Magnetic moments of Ca2Ni7B3 (P6/mmm)

The starting structure is that of Er2Co7B3 (P6/mmm), with Co replaced by Ni, and Er replaced by Ca.

Method
VASP relaxed the atoms and the lattice in PBE, with PBE PAW potentials (B, Ca_pv, Ni_pv), a 520 eV cutoff, Gaussian smearing of 0.1 eV and 6×6×2 k-points along the computed cell's own vectors. The spins are collinear and spin–orbit coupling is left out, so no moment has an orbital part. An atom's moment is the part within a sphere round it, so the atoms' moments needn't add up to the cell's.

Computing times, on virtual CPUs of a shared Intel Xeon server
Method | k-points | Work | Runs | Total CPU time
PBE (VASP) | 6×6×2 | 1 cell of 24 atoms, relaxed | 5 | 5.5 h
A total includes any relaxation, mostly from another method's geometry, and further runs for band edges, spin states, other properties or references, whose cells and meshes can differ.

The PBE formation energy is against the pure elements, each relaxed by the same method, and has no fitted corrections. In a test on known compounds, such values lay typically 0.05 eV per atom from measured enthalpies, and over 0.18 in one case of ten. It doesn't show whether the crystal is stable against other compounds.

Structure
The crystal is hexagonal (P6/mmm). Its 24-atom cell in JSON:
{"lattice_angstrom": [[5.052, 0.0, 0.0], [-2.526, 4.3752, 0.0], [0.0, 0.0, 12.8144]], "species": ["B", "B", "B", "B", "B", "B", "Ca", "Ca", "Ca", "Ca", "Ni", "Ni", "Ni", "Ni", "Ni", "Ni", "Ni", "Ni", "Ni", "Ni", "Ni", "Ni", "Ni", "Ni"], "fractional": [[0.3333, 0.6667, 0.5], [0.6667, 0.3333, 0.5], [0.3333, 0.6667, 0.7346], [0.6667, 0.3333, 0.7346], [0.6667, 0.3333, 0.2654], [0.3333, 0.6667, 0.2654], [0.0, 0.0, 0.0], [0.0, 0.0, 0.5], [0.0, 0.0, 0.742], [0.0, 0.0, 0.258], [0.3333, 0.6667, 0.0], [0.6667, 0.3333, 0.0], [0.5, 0.0, 0.8422], [0.0, 0.5, 0.8422], [0.5, 0.5, 0.8422], [0.5, 0.0, 0.1578], [0.0, 0.5, 0.1578], [0.5, 0.5, 0.1578], [0.5, 0.0, 0.6185], [0.0, 0.5, 0.6185], [0.5, 0.5, 0.6185], [0.5, 0.0, 0.3815], [0.0, 0.5, 0.3815], [0.5, 0.5, 0.3815]]}

Spin moments in μB, in the same order of atoms:
PBE: 0.00 0.00 0.00 0.00 0.00 0.00 0.00 0.00 0.00 0.00 0.00 0.00 0.00 0.00 0.00 0.00 0.00 0.00 0.00 0.00 0.00 0.00 0.00 0.00

Results
Net spin moment of the 24-atom cell: PBE gives 0.00 μB
Formation energy: PBE gives −0.331 eV/atom
Volume: PBE gives 11.80 Å³ per atom

In PBE the state given has no atom with a moment of 0.1 μB or more, and no gap or one of under 0.1 eV. Its spins started with sizes of 1.5 μB on Ni. The crystal was first relaxed from a start with parallel spins, and two other patterns of signs were then tried at that geometry. Both ended with much the same moments as the first. An order that wasn't tried may lie lower. The relaxation kept the symmetry of the atoms and their starting spins. Any distortions of under 0.02 Å were then averaged out.